Relaxed structures: Ga3AlP3As

Films of Ga3AlP3As were cut with (010) or (100) faces. Each has the bulk's composition, and bare surfaces. Indices refer to the conventional cell of the ordered crystal (Pmm2). On the tetragonal axes of the simpler crystal in which Al and Ga aren't told apart, (010) is of the type {100} and (100) is of the type {100}. The in-plane lattice was held at the bulk's, and all atoms relaxed.

Ga3AlP3As (Pmm2), relaxed in HSE06:
{"group": "Pmm2", "cell": {"a": 3.904, "b": 3.904, "c": 22.072}, "sites": [["Al", "1a", 0, 0, 0.7501], ["Al", "1d", 0.5, 0.5, 0.6182], ["As", "1b", 0, 0.5, 0.8159], ["As", "1c", 0.5, 0, 0.6842], ["Ga", "1a", 0, 0, 0.0046], ["Ga", "1a", 0, 0, 0.2499], ["Ga", "1a", 0, 0, 0.4952], ["Ga", "1d", 0.5, 0.5, 0.1273], ["Ga", "1d", 0.5, 0.5, 0.3726], ["Ga", "1d", 0.5, 0.5, 0.882], ["P", "1b", 0, 0.5, 0.066], ["P", "1b", 0, 0.5, 0.3113], ["P", "1b", 0, 0.5, 0.5569], ["P", "1c", 0.5, 0, 0.1886], ["P", "1c", 0.5, 0, 0.4339], ["P", "1c", 0.5, 0, 0.9433]]}

The (010) surface of Ga3AlP3As (Pmm2), 9.7 Å film, relaxed in HSE06:
40
Lattice="22.0797 0 0 0 3.9033 0 0 0 20.7736" pbc="T T F"
As 4.095 0 6.176
P 9.849 0 6.303
P 15.23 0 6.34
P 20.686 0 6.337
Ga 2.913 1.952 6.923
Al 8.725 1.952 6.857
Ga 14.105 1.952 6.937
Ga 19.562 1.952 6.936
Al 5.375 0 8.29
Ga 10.991 0 8.393
Ga 16.442 0 8.389
Ga 21.891 0 8.389
As 6.842 1.952 8.369
P 1.169 1.952 8.463
P 12.349 1.952 8.467
P 17.799 1.952 8.457
As 4.046 0 10.387
P 9.644 0 10.387
P 15.121 0 10.387
P 20.567 0 10.387
Ga 2.561 1.952 10.387
Al 8.268 1.952 10.387
Ga 13.747 1.952 10.387
Ga 19.191 1.952 10.387
P 1.169 1.952 12.31
P 12.349 1.952 12.307
P 17.799 1.952 12.316
Ga 10.991 0 12.381
Ga 16.442 0 12.385
Ga 21.891 0 12.384
As 6.842 1.952 12.405
Al 5.375 0 12.484
Ga 14.105 1.952 13.836
Ga 19.562 1.952 13.838
Ga 2.913 1.952 13.851
Al 8.725 1.952 13.916
P 15.23 0 14.433
P 20.686 0 14.436
P 9.849 0 14.471
As 4.095 0 14.597

The (010) surface of Ga3AlP3As (Pmm2), 9.7 Å film, relaxed in PBEsol:
40
Lattice="21.9796 0 0 0 3.8889 0 0 0 20.7736" pbc="T T F"
As 4.064 0 6.171
P 9.84 0 6.304
P 15.174 0 6.348
P 20.601 0 6.343
Ga 2.896 1.944 6.949
Al 8.711 1.944 6.885
Ga 14.055 1.944 6.967
Ga 19.482 1.944 6.964
Al 5.331 0 8.289
Ga 10.942 0 8.405
Ga 16.363 0 8.399
Ga 21.778 0 8.401
As 6.802 1.944 8.366
P 1.149 1.944 8.474
P 12.292 1.944 8.478
P 17.712 1.944 8.465
As 4.016 0 10.387
P 9.601 0 10.387
P 15.053 0 10.387
P 20.464 0 10.387
Ga 2.538 1.944 10.387
Al 8.221 1.944 10.387
Ga 13.689 1.944 10.387
Ga 19.098 1.944 10.387
P 1.149 1.944 12.3
P 12.292 1.944 12.296
P 17.712 1.944 12.308
Ga 10.942 0 12.368
Ga 16.363 0 12.374
Ga 21.778 0 12.372
As 6.802 1.944 12.407
Al 5.331 0 12.485
Ga 2.896 1.944 13.824
Ga 14.055 1.944 13.806
Ga 19.482 1.944 13.81
Al 8.711 1.944 13.889
P 15.174 0 14.426
P 20.601 0 14.43
P 9.84 0 14.47
As 4.064 0 14.602

The (010) surface of Ga3AlP3As (Pmm2), 9.7 Å film, relaxed in r2SCAN:
40
Lattice="22.0313 0 0 0 3.8962 0 0 0 20.7736" pbc="T T F"
As 4.073 0 6.184
P 9.838 0 6.309
P 15.199 0 6.348
P 20.64 0 6.346
Ga 2.898 1.948 6.926
Al 8.711 1.948 6.854
Ga 14.078 1.948 6.944
Ga 19.52 1.948 6.942
Al 5.361 0 8.291
Ga 10.972 0 8.398
Ga 16.407 0 8.394
Ga 21.84 0 8.396
As 6.827 1.948 8.365
P 1.163 1.948 8.467
P 12.326 1.948 8.47
P 17.76 1.948 8.459
As 4.033 0 10.387
P 9.626 0 10.387
P 15.089 0 10.387
P 20.517 0 10.387
Ga 2.553 1.948 10.387
Al 8.247 1.948 10.387
Ga 13.721 1.948 10.387
Ga 19.147 1.948 10.387
P 1.163 1.948 12.306
P 12.326 1.948 12.304
P 17.76 1.948 12.314
Ga 10.972 0 12.375
Ga 16.407 0 12.379
Ga 21.84 0 12.377
As 6.827 1.948 12.408
Al 5.361 0 12.482
Ga 2.898 1.948 13.847
Ga 14.078 1.948 13.83
Ga 19.52 1.948 13.831
Al 8.711 1.948 13.92
P 15.199 0 14.425
P 20.64 0 14.427
P 9.838 0 14.465
As 4.073 0 14.59

The (100) surface of Ga3AlP3As (Pmm2), 9.7 Å film, relaxed in HSE06:
40
Lattice="3.9039 0 0 0 22.0797 0 0 0 20.7732" pbc="T T F"
As 0 6.943 6.169
P 0 1.187 6.311
P 0 12.435 6.336
P 0 17.886 6.341
Ga 1.952 2.334 6.861
Al 1.952 8.11 6.92
Ga 1.952 13.559 6.934
Ga 1.952 19.01 6.94
Al 0 5.676 8.286
Ga 0 0.045 8.4
As 1.952 4.213 8.379
Ga 0 11.228 8.387
Ga 0 16.674 8.389
P 1.952 9.866 8.452
P 1.952 15.317 8.459
P 1.952 20.768 8.468
P 0 1.389 10.387
Ga 1.952 2.769 10.387
As 0 7.008 10.387
Al 1.952 8.491 10.387
P 0 12.548 10.387
Ga 1.952 13.924 10.387
P 0 17.995 10.387
Ga 1.952 19.368 10.387
P 1.952 9.866 12.321
P 1.952 15.317 12.314
P 1.952 20.768 12.306
Ga 0 0.045 12.374
As 1.952 4.213 12.395
Ga 0 11.228 12.387
Ga 0 16.674 12.384
Al 0 5.676 12.487
Ga 1.952 13.559 13.839
Ga 1.952 19.01 13.833
Ga 1.952 2.334 13.912
Al 1.952 8.11 13.854
P 0 12.435 14.437
P 0 17.886 14.432
P 0 1.187 14.462
As 0 6.943 14.604

The (100) surface of Ga3AlP3As (Pmm2), 9.7 Å film, relaxed in PBEsol:
40
Lattice="3.8892 0 0 0 21.9796 0 0 0 20.7732" pbc="T T F"
As 0 6.901 6.16
P 0 1.158 6.319
P 0 12.377 6.34
P 0 17.794 6.349
Ga 1.945 2.3 6.89
Al 1.945 8.064 6.946
Ga 1.945 13.495 6.961
Ga 1.945 18.913 6.97
Al 0 5.659 8.286
Ga 0 0.047 8.414
As 1.945 4.191 8.384
Ga 0 11.196 8.395
Ga 0 16.608 8.401
P 1.945 9.842 8.455
P 1.945 15.259 8.468
P 1.945 20.677 8.477
P 0 1.384 10.387
Ga 1.945 2.755 10.387
As 0 6.981 10.387
Al 1.945 8.468 10.387
P 0 12.503 10.387
Ga 1.945 13.869 10.387
P 0 17.918 10.387
Ga 1.945 19.282 10.387
P 1.945 9.842 12.318
P 1.945 15.259 12.305
P 1.945 20.677 12.296
Ga 0 0.047 12.36
As 1.945 4.191 12.389
Ga 0 11.196 12.378
Ga 0 16.608 12.372
Al 0 5.659 12.487
Al 1.945 8.064 13.827
Ga 1.945 13.495 13.812
Ga 1.945 18.913 13.803
Ga 1.945 2.3 13.883
P 0 12.377 14.433
P 0 17.794 14.425
P 0 1.158 14.454
As 0 6.901 14.614

The (100) surface of Ga3AlP3As (Pmm2), 9.7 Å film, relaxed in r2SCAN:
40
Lattice="3.8966 0 0 0 22.0313 0 0 0 20.7732" pbc="T T F"
As 0 6.929 6.174
P 0 1.177 6.32
P 0 12.412 6.343
P 0 17.846 6.35
Ga 1.948 2.32 6.869
Al 1.948 8.101 6.908
Ga 1.948 13.531 6.94
Ga 1.948 18.966 6.947
Al 0 5.661 8.288
Ga 0 0.042 8.407
As 1.948 4.198 8.379
Ga 0 11.209 8.392
Ga 0 16.639 8.395
P 1.948 9.849 8.451
P 1.948 15.286 8.461
P 1.948 20.72 8.471
P 0 1.385 10.387
Ga 1.948 2.76 10.387
As 0 6.992 10.387
Al 1.948 8.474 10.387
P 0 12.526 10.387
Ga 1.948 13.896 10.387
P 0 17.957 10.387
Ga 1.948 19.325 10.387
P 1.948 9.849 12.323
P 1.948 15.286 12.312
P 1.948 20.72 12.302
Ga 0 0.042 12.367
As 1.948 4.198 12.394
Ga 0 11.209 12.382
Ga 0 16.639 12.378
Al 0 5.661 12.485
Ga 1.948 13.531 13.833
Ga 1.948 18.966 13.826
Ga 1.948 2.32 13.904
Al 1.948 8.101 13.866
P 0 12.412 14.43
P 0 17.846 14.423
P 0 1.177 14.453
As 0 6.929 14.599
